Relaxed structures: Mg5In

One point defect at a time was put into Mg5In: In-on-Mg antisite (next to 2 In and 10 Mg); Mg vacancy (next to 3 In and 9 Mg); In interstitial. The perfect cell has 36 atoms. Its lattice was held, and the atoms relaxed.

Mg5In (P-62m), relaxed in PBEsol (VASP):
{"group": "P-62m", "cell": {"a": 5.528, "c": 5.062}, "sites": [["In", "1b", 0, 0, 0.5], ["Mg", "2d", "1/3", "2/3", 0.5], ["Mg", "3f", 0, 0.3308, 0]]}

A neutral In-on-Mg antisite (next to 2 In and 10 Mg) in Mg5In (P-62m), 36-atom cell, relaxed in PBEsol (VASP):
{"group": "Amm2", "cell": {"a": 10.125, "b": 9.576, "c": 16.585}, "sites": [["In", "2a", 0, 0, 0.2168], ["In", "4c", 0.2492, 0, 0.6668], ["In", "4c", 0.2504, 0, 0.9999], ["In", "4c", 0.255, 0, 0.336], ["Mg", "2a", 0, 0, 0.5559], ["Mg", "2a", 0, 0, 0.8886], ["Mg", "2b", 0.5, 0, 0.2242], ["Mg", "2b", 0.5, 0, 0.5562], ["Mg", "2b", 0.5, 0, 0.8902], ["Mg", "4d", 0, 0.1637, 0.3853], ["Mg", "4d", 0, 0.1654, 0.7215], ["Mg", "4d", 0, 0.1659, 0.0528], ["Mg", "4e", 0.5, 0.1647, 0.7221], ["Mg", "4e", 0.5, 0.1655, 0.0557], ["Mg", "4e", 0.5, 0.1675, 0.3903], ["Mg", "8f", 0.2494, 0.1672, 0.5006], ["Mg", "8f", 0.2504, 0.1659, 0.1674], ["Mg", "8f", 0.2507, 0.1659, 0.8338]]}

A neutral Mg vacancy (next to 3 In and 9 Mg) in Mg5In (P-62m), 36-atom cell, relaxed in PBEsol (VASP):
{"group": "P-6", "cell": {"a": 9.576, "c": 10.125}, "sites": [["In", "3j", 0.3328, 0.3321, 0], ["In", "3k", 0.3376, 0.3371, 0.5], ["Mg", "1a", 0, 0, 0], ["Mg", "1c", "1/3", "2/3", 0], ["Mg", "1d", "1/3", "2/3", 0.5], ["Mg", "1e", "2/3", "1/3", 0], ["Mg", "1f", "2/3", "1/3", 0.5], ["Mg", "3j", 0.3327, 0.001, 0], ["Mg", "3k", 0.0018, 0.3253, 0.5], ["Mg", "6l", 0.2192, 0.1135, 0.2544], ["Mg", "6l", 0.22, 0.7769, 0.2497], ["Mg", "6l", 0.5546, 0.1098, 0.2502]]}

A neutral In interstitial in Mg5In (P-62m), 36-atom cell, relaxed in PBEsol (VASP):
37
Lattice="-8.2927 4.7878 0 -8.2927 -4.7878 0 0 0 10.1248" pbc="T T T"
Mg -7.47 -3.207 0.094
Mg -4.655 -1.691 0.122
Mg -1.875 -0.177 0.215
In -7.545 -0.015 0.21
Mg -10.204 1.534 0.151
Mg -4.725 1.545 0.176
Mg -10.172 -1.513 0.33
Mg -14.106 -1.217 2.289
In -8.438 -4.68 2.609
Mg -5.656 -3.135 2.616
In -5.572 -0.209 2.584
Mg -2.847 1.484 2.643
In -11.235 -0.116 2.7
Mg -8.216 1.643 2.672
Mg -11.104 3.031 2.664
Mg -8.44 -1.531 2.799
Mg -5.2 1.967 4.348
Mg -4.691 -1.71 5.143
Mg -1.744 -0.204 5.101
Mg -13.03 0.056 5.113
Mg -10.194 1.433 5.13
Mg -7.501 -3.157 5.22
Mg -7.376 0.005 5.248
Mg -7.519 3.289 5.167
Mg -10.422 -1.764 5.304
In -3.985 0.764 6.304
Mg -5.46 3.02 7.533
Mg -2.852 -1.59 7.733
Mg -8.407 -1.527 7.71
In -11.126 0.044 7.698
Mg -13.906 1.507 7.681
Mg -8.42 1.599 7.661
In -8.272 4.727 7.721
Mg -5.876 -0.213 7.981
Mg -10.731 -3.092 8.227
Mg -12.919 -0.022 10.096
Mg -7.424 3.124 10.067
